Relaxed structures: Ga2AlN3

One point defect at a time was put into Ga2AlN3: Ga vacancy (site 1 of 4); Al-on-Ga antisite (site 3 of 4); Ga vacancy (site 4 of 4). The perfect cell has 24 atoms. Its lattice was held, and the atoms relaxed.

Ga2AlN3 (Cm), relaxed in PBEsol (VASP):
{"group": "Cm", "cell": {"a": 16.403, "b": 3.158, "c": 5.126, "beta": 90.03}, "sites": [["Al", "2a", 0.0548, 0.5, 0.5026], ["Al", "2a", 0.3899, 0.5, 0.5028], ["Ga", "2a", 0.1104, 0, 0.0005], ["Ga", "2a", 0.222, 0, 0.5011], ["Ga", "2a", 0.2784, 0.5, 0.0004], ["Ga", "2a", 0.4445, 0, 0.0011], ["N", "2a", 0.0555, 0.5, 0.1319], ["N", "2a", 0.1084, 0, 0.6185], ["N", "2a", 0.222, 0, 0.1213], ["N", "2a", 0.2804, 0.5, 0.6204], ["N", "2a", 0.3892, 0.5, 0.1319], ["N", "2a", 0.4444, 0, 0.6175]]}

A neutral Ga vacancy (site 1 of 4) in Ga2AlN3 (Cm), 24-atom cell, spin-polarized, relaxed in PBEsol (VASP):
23
Lattice="0.0013 -3.1579 5.1258 -0.0013 -3.1579 -5.1258 8.2013 1.579 0.002" pbc="T T T"
N 1.804 -3.165 -4.446
Ga 4.58 -1.575 -2.567
Al 1.814 -3.158 -2.545
Al 7.313 -3.141 -2.514
N 3.61 -3.153 -1.956
N 6.418 -1.578 -1.954
N 0.928 -4.735 -1.948
N 0.925 -1.586 -1.948
Ga 0.915 -4.745 0.005
Ga 3.654 -3.145 -0.027
Ga 0.911 -1.58 0.004
Ga 6.347 -1.572 -0.007
Ga 3.63 -0.009 -0.017
N 4.534 -1.573 0.615
N 4.393 -4.735 0.669
N 1.836 -3.165 0.674
N 7.359 -3.012 0.735
N 7.359 -0.139 0.736
Al 1.805 -3.163 2.574
Al 7.313 -3.173 2.614
Ga 4.555 -1.581 2.575
N 6.42 -1.578 3.009
N 3.602 -3.16 3.176

A neutral Al-on-Ga antisite (site 3 of 4) in Ga2AlN3 (Cm), 24-atom cell, relaxed in PBEsol (VASP):
24
Lattice="0.0013 -3.1579 5.1258 -0.0013 -3.1579 -5.1258 8.2013 1.579 0.002" pbc="T T T"
N 1.858 -3.158 -4.467
Al 1.808 -3.158 -2.559
Ga 4.553 -1.576 -2.556
Al 7.302 -3.158 -2.549
N 0.912 -4.734 -1.963
N 0.912 -1.582 -1.964
N 6.419 -1.579 -1.957
N 3.6 -3.158 -1.943
Ga 0.917 -4.738 0.007
Ga 6.381 -4.74 0.004
Ga 3.636 -3.158 0.004
Ga 0.92 -1.578 0.006
Ga 6.384 -1.576 0.004
Al 3.637 0 0.009
N 4.538 -4.766 0.613
N 4.539 -1.55 0.612
N 1.82 -3.158 0.685
N 7.289 -3.16 0.673
N 7.297 0.002 0.674
Al 1.813 -3.158 2.588
Al 7.303 -3.158 2.576
Ga 4.554 -1.582 2.569
N 3.605 -3.158 3.228
N 6.42 -1.579 3.168

A neutral Ga vacancy (site 4 of 4) in Ga2AlN3 (Cm), 24-atom cell, spin-polarized, relaxed in PBEsol (VASP):
23
Lattice="0.0013 -3.1579 5.1258 -0.0013 -3.1579 -5.1258 8.2013 1.579 0.002" pbc="T T T"
Al 7.288 -3.158 -2.557
Ga 4.567 -1.58 -2.552
Al 1.815 -3.142 -2.515
N 0.912 -4.736 -2.14
N 0.91 -1.578 -1.96
N 6.427 -1.577 -1.962
N 3.619 -3.157 -1.932
Ga 6.391 -4.736 -0.015
Ga 3.638 -3.168 0.004
Ga 0.87 -1.572 -0.004
Ga 6.416 -1.575 -0.023
Ga 3.638 -0.002 0.002
N 4.551 -4.744 0.628
N 4.579 -1.588 0.624
N 7.123 -3.155 0.727
N 1.883 -3.015 0.733
N 1.888 -0.138 0.734
N 7.263 0.006 0.662
Al 1.814 -3.172 2.613
Al 7.316 -3.154 2.583
Ga 4.559 -1.584 2.568
N 3.618 -3.165 3.193
N 6.421 -1.577 3.169
